Computed properties of InGa3As2Sb2 (Cmm2)

The starting structure is that of GaAs (F-43m), with 1/2 of the As replaced by Sb and 1/4 of the Ga replaced by In in one ordered arrangement.

VASP relaxed the cell in PBE, with PBE PAW potentials (Ga_d, As, In_d, Sb), a 450 eV cutoff, Gaussian smearing of 0.02 eV. A copy was also relaxed with the machine-learned potential SevenNet-0.

Computing times, on virtual CPUs of a shared server
Method | k-points | One run
PBE (VASP) | 4×4×4 | not given
r2SCAN (GPAW) | 4×4×4 | 10 min on 2 CPUs
SevenNet-0 | n/a | under 1 s on 1 CPU
One run is the wall time to compute the 8-atom cell from scratch, at fixed geometry with those k-points, plus any analysis of its bands, orbitals and charges, which differs between methods.

The crystal is orthorhombic (Cmm2). Its primitive cell in JSON:
{"lattice_angstrom": [[0.0289, -6.0924, 0.0], [-6.0924, 0.0001, 0.0], [0.0, 0.0, -6.108]], "species": ["Ga", "Ga", "Ga", "As", "As", "In", "Sb", "Sb"], "fractional": [[0.0, 0.0, 0.9827], [0.5, 0.0, 0.516], [0.0, 0.5, 0.516], [0.7592, 0.2408, 0.7423], [0.2408, 0.7592, 0.7423], [0.5, 0.5, 0.9817], [0.242, 0.242, 0.2595], [0.758, 0.758, 0.2595]]}

In has 2 As at 2.67 and 2 Sb at 2.79 Å; Ga has 2 As at 2.55 to 2.56 and 2 Sb at 2.67 to 2.68 Å.

At 0 K, PBE finds no imaginary vibration at the zone centre.

Method | Formation energy (eV/atom) | Volume per atom (Å³) | Bulk modulus (GPa) | Highest TO phonon at Γ (cm⁻¹)
PBE | −0.193 | 28.34 | 48 | 218
SevenNet-0 | −0.204 | 28.29 | 44 | 195

It has no band gap in PBE.